Relaxed structures: InAl2N3

Shear strain was applied to InAl2N3 between [1-100] and [0001]. The strain is the decrease of the right angle between them, in hundredths of a radian. Indices refer to the conventional cell of the ordered crystal (P63mc). Only the atoms relaxed in the strained cells.

InAl2N3 (P63mc), +1.12% shear strain between [1-100] and [0001], relaxed in PBEsol (VASP):
{"group": "Cm", "cell": {"a": 5.612, "b": 3.24, "c": 15.917, "beta": 90.64}, "sites": [["Al", "2a", 0.1654, 0.5, 0.6738], ["Al", "2a", 0.1672, 0.5, 0.3278], ["Al", "2a", 0.3321, 0, 0.1738], ["Al", "2a", 0.3339, 0, 0.8278], ["In", "2a", 0.1688, 0.5, 0.0018], ["In", "2a", 0.3355, 0, 0.5018], ["N", "2a", 0.1648, 0.5, 0.1389], ["N", "2a", 0.1665, 0.5, 0.7924], ["N", "2a", 0.1673, 0.5, 0.4453], ["N", "2a", 0.3314, 0, 0.6389], ["N", "2a", 0.3332, 0, 0.2924], ["N", "2a", 0.3339, 0, 0.9453]]}

InAl2N3 (P63mc), +1.12% shear strain between [1-100] and [0001], relaxed in PBE (CP2K):
{"group": "Cm", "cell": {"a": 5.664, "b": 3.27, "c": 16.099, "beta": 90.64}, "sites": [["Al", "2a", 0.1654, 0.5, 0.6743], ["Al", "2a", 0.1672, 0.5, 0.3276], ["Al", "2a", 0.3321, 0, 0.1743], ["Al", "2a", 0.3339, 0, 0.8276], ["In", "2a", 0.1688, 0.5, 0.0019], ["In", "2a", 0.3355, 0, 0.5019], ["N", "2a", 0.1648, 0.5, 0.1396], ["N", "2a", 0.1666, 0.5, 0.7922], ["N", "2a", 0.1673, 0.5, 0.4444], ["N", "2a", 0.3315, 0, 0.6396], ["N", "2a", 0.3332, 0, 0.2922], ["N", "2a", 0.3339, 0, 0.9444]]}

InAl2N3 (P63mc), +2.25% shear strain between [1-100] and [0001], relaxed in PBEsol (VASP):
{"group": "Cm", "cell": {"a": 5.613, "b": 3.24, "c": 15.918, "beta": 91.29}, "sites": [["Al", "2a", 0.1642, 0.5, 0.6738], ["Al", "2a", 0.1678, 0.5, 0.3278], ["Al", "2a", 0.3307, 0, 0.1738], ["Al", "2a", 0.3345, 0, 0.8278], ["In", "2a", 0.1711, 0.5, 0.0018], ["In", "2a", 0.3378, 0, 0.5018], ["N", "2a", 0.1627, 0.5, 0.1389], ["N", "2a", 0.1664, 0.5, 0.7924], ["N", "2a", 0.1679, 0.5, 0.4453], ["N", "2a", 0.3294, 0, 0.6389], ["N", "2a", 0.3329, 0, 0.2924], ["N", "2a", 0.3346, 0, 0.9453]]}

InAl2N3 (P63mc), +2.25% shear strain between [1-100] and [0001], relaxed in PBE (CP2K):
{"group": "Cm", "cell": {"a": 5.664, "b": 3.27, "c": 16.1, "beta": 91.29}, "sites": [["Al", "2a", 0.1641, 0.5, 0.6743], ["Al", "2a", 0.1677, 0.5, 0.3276], ["Al", "2a", 0.3307, 0, 0.1743], ["Al", "2a", 0.3344, 0, 0.8276], ["In", "2a", 0.171, 0.5, 0.0019], ["In", "2a", 0.3376, 0, 0.5019], ["N", "2a", 0.1629, 0.5, 0.1396], ["N", "2a", 0.1665, 0.5, 0.7922], ["N", "2a", 0.1679, 0.5, 0.4444], ["N", "2a", 0.3296, 0, 0.6396], ["N", "2a", 0.333, 0, 0.2922], ["N", "2a", 0.3345, 0, 0.9444]]}

InAl2N3 (P63mc), +3.38% shear strain between [1-100] and [0001], relaxed in PBEsol (VASP):
{"group": "Cm", "cell": {"a": 5.613, "b": 3.24, "c": 15.919, "beta": 91.94}, "sites": [["Al", "2a", 0.1631, 0.5, 0.6738], ["Al", "2a", 0.1682, 0.5, 0.3278], ["Al", "2a", 0.3294, 0, 0.1738], ["Al", "2a", 0.3352, 0, 0.8278], ["In", "2a", 0.1733, 0.5, 0.0018], ["In", "2a", 0.3398, 0, 0.5018], ["N", "2a", 0.1608, 0.5, 0.1388], ["N", "2a", 0.1665, 0.5, 0.7924], ["N", "2a", 0.1684, 0.5, 0.4453], ["N", "2a", 0.3276, 0, 0.6388], ["N", "2a", 0.3326, 0, 0.2924], ["N", "2a", 0.3351, 0, 0.9453]]}

InAl2N3 (P63mc), +3.38% shear strain between [1-100] and [0001], relaxed in PBE (CP2K):
{"group": "Cm", "cell": {"a": 5.665, "b": 3.27, "c": 16.101, "beta": 91.94}, "sites": [["Al", "2a", 0.1629, 0.5, 0.6743], ["Al", "2a", 0.1682, 0.5, 0.3276], ["Al", "2a", 0.3292, 0, 0.1743], ["Al", "2a", 0.3351, 0, 0.8276], ["In", "2a", 0.1732, 0.5, 0.0019], ["In", "2a", 0.3398, 0, 0.5019], ["N", "2a", 0.161, 0.5, 0.1396], ["N", "2a", 0.1666, 0.5, 0.7922], ["N", "2a", 0.1685, 0.5, 0.4444], ["N", "2a", 0.3277, 0, 0.6396], ["N", "2a", 0.3328, 0, 0.2922], ["N", "2a", 0.3352, 0, 0.9445]]}
